Orthorhombic CeNi4Pb from first principles

CeNi4Pb was built from CeNi4Si (Cmmm) by replacing Si by Pb.

Method
GPAW relaxed the cell in PBE, with GPAW's PBE PAW data sets, plane waves to 600 eV, Gaussian smearing of 0.1 eV. That geometry also served for rSCAN (VASP). A copy was also relaxed with the machine-learned potential MACE-MPA-0.

Computing times, on virtual CPUs of a shared server
Method | k-points | One run
PBE (GPAW) | 8×8×9 | 3.3 min on 8 CPUs
rSCAN (VASP) | 8×8×9 | not given
MACE-MPA-0 | n/a | under 1 s on 1 CPU
One run is the wall time to compute the 6-atom cell from scratch, at fixed geometry with those k-points, plus any analysis of its bands, orbitals and charges, which differs between methods.

The density of states is a broadened average over interpolated bands, and can be 20% or more from the value at the Fermi level itself. The orbitals' densities at the program's own Fermi level add up to more than the PBE density of states. Two such values in three are over 10% too low, and some by half. The properties listed below are for a state with no moment on Ni.

Structure
The crystal is orthorhombic (Cmmm). Its primitive cell in extended XYZ format, in Å:
6
Lattice="5.1958 -0.2115 0 -2.4815 4.5698 0 0 0 4.2093" pbc="T T T"
Pb 1.357 2.179 2.105
Ni -0.227 3.166 0
Ni 2.941 1.193 0
Ni 2.598 -0.106 2.105
Ni -1.241 2.285 2.105
Ce 0 0 0

Stability
At 0 K, MACE-MPA-0 finds no imaginary vibration in a supercell of 48 atoms.

Properties
Method | Formation energy (eV/atom) | Volume per atom (Å³) | Bulk modulus (GPa) | Density of states at E_F (states/eV per atom)
PBE | −0.214 | 16.29 | n/a | 1.57
MACE-MPA-0 | −0.178 | 16.23 | 106 | n/a
rSCAN | n/a | n/a | n/a | 1.41

It has no band gap in PBE, and the states at the Fermi level are mainly Ce f and Ni d.